Computed properties of Ti2RuNiAl2 (P-6m2)

This crystal was built from Ti2PtNiAl2 (P-6m2) by replacing Pt by Ru.

r2SCAN: meta-GGA DFT (our DFT code), gave the structure
PBEsol: plane-wave DFT (our DFT code), relaxed for itself

Computing times, on virtual CPUs of a shared AMD EPYC server
Method | k-points | One run
r2SCAN (our DFT code) | 11×11×8 | 63 s on 1 CPU
PBEsol (our DFT code) | 11×11×8 | 43 s on 1 CPU
LAK (VASP) | 11×11×8 | not given
OFR2 (VASP) | 11×11×8 | not given
HSE06 (our DFT code) | 9×9×7 | 64 s on 6 CPUs
HISS (our DFT code) | 9×9×7 | 66 s on 6 CPUs
RPA@r2SCAN (VASP) | n/a | not given
One run is the wall time to compute the 6-atom cell from scratch, at fixed geometry with those k-points, plus any analysis of its bands, orbitals and charges, which differs between methods. The RPA's time for a cell covers about twenty starts of its program, on the primitive cell and several k-meshes, which count as one run.

A machine-learned potential finds that this structure, once disturbed, distorts and gains at least 27 meV per atom. The properties listed below are for a state with no moment on Ni. The plasma energy is the unscreened one, from the bands' slopes on the Fermi surface, which was sampled on a fine grid of its own, and not on the k-mesh. It is not the plasmon's energy, which is shifted by transitions between bands. Among metals that have been measured, Drude fits to optical data mostly come within 10% of such values for simple and noble metals. They are up to about 40% lower for transition metals and their compounds, and lower still for strongly correlated ones. The mean over directions is a root mean square. The product ρλ of resistivity and mean free path follows from the Fermi surface alone, which was sampled on a fine grid of its own, and not on the k-mesh. It assumes one mean free path λ for all electrons, and gives neither ρ nor λ by itself. The smaller it is, the less resistivity a thin film's or wire's surfaces add. As a guide to real films it is rough: among metals that have been measured, fits to resistivity against thickness match it for some, and are larger for most, at times tenfold. The mean over directions is a harmonic one.

The crystal is hexagonal, P-6m2 (No. 187), with a = 4.338 Å, c = 5.256 Å. Its sites are Al 1d (1/3, 2/3, 1/2), 1e (2/3, 1/3, 0); Ti 2g (0, 0, 0.258); Ni 1c (1/3, 2/3, 0); Ru 1f (2/3, 1/3, 1/2).

Property | r2SCAN | PBEsol
Formation energy (eV/atom) | −0.540 | −0.514
Volume per atom (Å³) | 14.27 | 14.05
Drude plasma energy (mean over directions), in eV | 3.83 | 3.90
Resistivity times mean free path, ρλ (mean over directions), in 10⁻¹⁶ Ω m² | 12.16 | 11.25

It has no band gap in r2SCAN. It has none in HSE06 or HISS either.

At 0 K, PBEsol finds it unstable, with imaginary vibration at the zone centre (down to 68i cm⁻¹). The RPA's numerical error is about 5 meV per atom in a crystal with a clear gap and 15 in one without, or at times three times that, so it doesn't resolve smaller differences. Its formation energies count from magnetic elements whose own energies can be 0.1 to 0.2 eV per atom off. In RPA@r2SCAN (VASP), at the r2SCAN geometry, this crystal's formation energy from the elements is −0.485 eV/atom.